Nd4Co3Ge8 (Pmm2)

The starting structure is Materials Project mp-1220267.

VASP relaxed the atoms and the lattice in PBE, with PBE PAW potentials (Co, Ge_d, Nd_3), a 520 eV cutoff, Gaussian smearing of 0.1 eV and 6×6×2 k-points along the computed cell's own vectors. The spins are collinear and spin–orbit coupling is left out, so no moment has an orbital part. An atom's moment is the part within a sphere round it, so the atoms' moments needn't add up to the cell's.

Computing times, on virtual CPUs of a shared Intel Xeon server
Method | k-points | Work | Runs | Total CPU time
PBE (VASP) | 6×6×2 | 1 cell of 15 atoms, relaxed | 5 | 6.8 h
A total includes any relaxation, mostly from another method's geometry, and further runs for band edges, spin states, other properties or references, whose cells and meshes can differ.

The 4f electrons of Nd are frozen in the core, as in Nd³⁺, so no computed moment includes theirs. By Hund's rules the free ion has 3.27 μB, from spin and orbit together, and a crystal's field can lower that. The PBE formation energy is against the pure elements, each relaxed by the same method, and has no fitted corrections. In a test on known compounds, such values lay typically 0.05 eV per atom from measured enthalpies, and over 0.18 in one case of ten. It doesn't show whether the crystal is stable against other compounds.

The crystal is orthorhombic, Pmm2 (No. 25), with a = 4.204 Å, b = 4.256 Å, c = 16.515 Å. These and the sites are of the conventional cell, and the computed one has 15 atoms.

Element | Site | Position | Spin moment in PBE, without the 4f electrons of Nd (μB)
Co | 1b | 0, 1/2, 0.8178 | 0.00
Co | 1d | 1/2, 1/2, 0.1903 | 0.00
Co | 1c | 1/2, 0, 0.6809 | 0.00
Ge | 1b | 0, 1/2, 0.2541 | 0.00
Ge | 1a | 0, 0, 0.7494 | 0.00
Ge | 1c | 1/2, 0, 0.2549 | 0.00
Ge | 1d | 1/2, 1/2, 0.7486 | 0.00
Ge | 1a | 0, 0, 0.4437 | 0.00
Ge | 1b | 0, 1/2, 0.9571 | 0.00
Ge | 1d | 1/2, 1/2, 0.0499 | 0.00
Ge | 1c | 1/2, 0, 0.5414 | 0.00
Nd | 1a | 0, 0, 0.1068 | 0.00
Nd | 1b | 0, 1/2, 0.6053 | 0.00
Nd | 1d | 1/2, 1/2, 0.3911 | 0.00
Nd | 1c | 1/2, 0, 0.8930 | 0.00

Property | Method and value
Net spin moment of the 15-atom cell, without the 4f electrons of Nd | PBE gives 0.00 μB
Formation energy | PBE gives −0.656 eV/atom
Volume | PBE gives 19.70 Å³ per atom

In PBE the state given has no atom with a moment of 0.1 μB or more, and no gap or one of under 0.1 eV. Its spins started with sizes of 2.5 μB on Co. The crystal was first relaxed from a start with parallel spins, and two other patterns of signs were then tried at that geometry. Both ended with much the same moments as the first. An order that wasn't tried may lie lower. The relaxation kept the symmetry of the atoms and their starting spins. Any distortions of under 0.02 Å were then averaged out.